RuWNiCuAl4 (Fmm2)

This crystal was modelled from Ru2NiCuAl4 (Pmmm; itself made from AlCu by substitution) by replacing 50% of the Ru by W in an ordered pattern.

Method
The geometry is from r2SCAN (our DFT code, 500 eV cutoff) under symmetry constraints. Single-point runs followed with the hybrid HSE06 (our DFT code) and the hybrid HISS+SOC (our DFT code). Values from PBEsol (our DFT code) follow a separate relaxation.

Computing times, on virtual CPUs of a shared AMD EPYC server
Method | k-points | One run
r2SCAN (our DFT code) | 6×6×6 | 2.7 min on 1 CPU
r2SCAN (VASP) | 6×6×6 | not given
PBEsol (our DFT code) | 6×6×6 | 1.9 min on 1 CPU
r2SCAN-L (VASP) | 6×6×6 | not given
r2SCAN (our DFT code, second run) | 6×6×6 | 1.9 min on 1 CPU
HISS+SOC (our DFT code) | 6×6×6 | 7.7 min on 16 CPUs
HSE06 (our DFT code) | 6×6×6 | 2.2 min on 8 CPUs
One run is the wall time to compute the 16-atom cell from scratch, at fixed geometry with those k-points, plus any analysis of its bands, orbitals and charges, which differs between methods.

The properties listed below are for a state with no moment on Ni. HSE06 tends to make a metal's bands too wide and its moments too large, so a GGA is often nearer to measurement. HISS+SOC tends to make a metal's bands too wide and its moments too large, so a GGA is often nearer to measurement. HISS is a doubly range-separated hybrid on PBE, with exact exchange only at middle range. The density of states is a broadened average over interpolated bands, and can be 20% or more from the value at the Fermi level itself.

Structure
data_RuWNiCuAl4
_symmetry_space_group_name_H-M 'Fmm2'
_symmetry_Int_Tables_number 42
_cell_length_a 6.383
_cell_length_b 11.555
_cell_length_c 11.628
_cell_angle_alpha 90
_cell_angle_beta 90
_cell_angle_gamma 90
loop_
_atom_site_label
_atom_site_fract_x
_atom_site_fract_y
_atom_site_fract_z
Al1 0.248 0.1267 0.372
Al2 0.2783 0.1307 0.1277
Ni1 0 0.2466 0.2545
Cu1 0 0.2556 0.4964
W1 0 0 0.2315
Ru1 0 0 0.7577
W2 0 0 0.0162
Ru2 0 0 0.4937

Stability
At 0 K, PBEsol finds no imaginary vibration at the zone centre.

Properties
Property | Method and value
Formation energy (eV/atom) | r2SCAN gives −0.386, PBEsol gives −0.356
Volume per atom (Å³) | r2SCAN gives 13.40, PBEsol gives 13.33
Bulk modulus (GPa) | PBEsol gives 173
Density of states within 0.4 eV of E_F (states/eV per atom) | r2SCAN gives 0.33, HSE06 gives 0.24, PBEsol gives 0.36, HISS+SOC gives 0.23
Shear modulus (GPa) | PBEsol gives 83
Debye temperature from elasticity (K) | PBEsol gives 450

It has no band gap in r2SCAN. It has none in HISS+SOC or HSE06 either.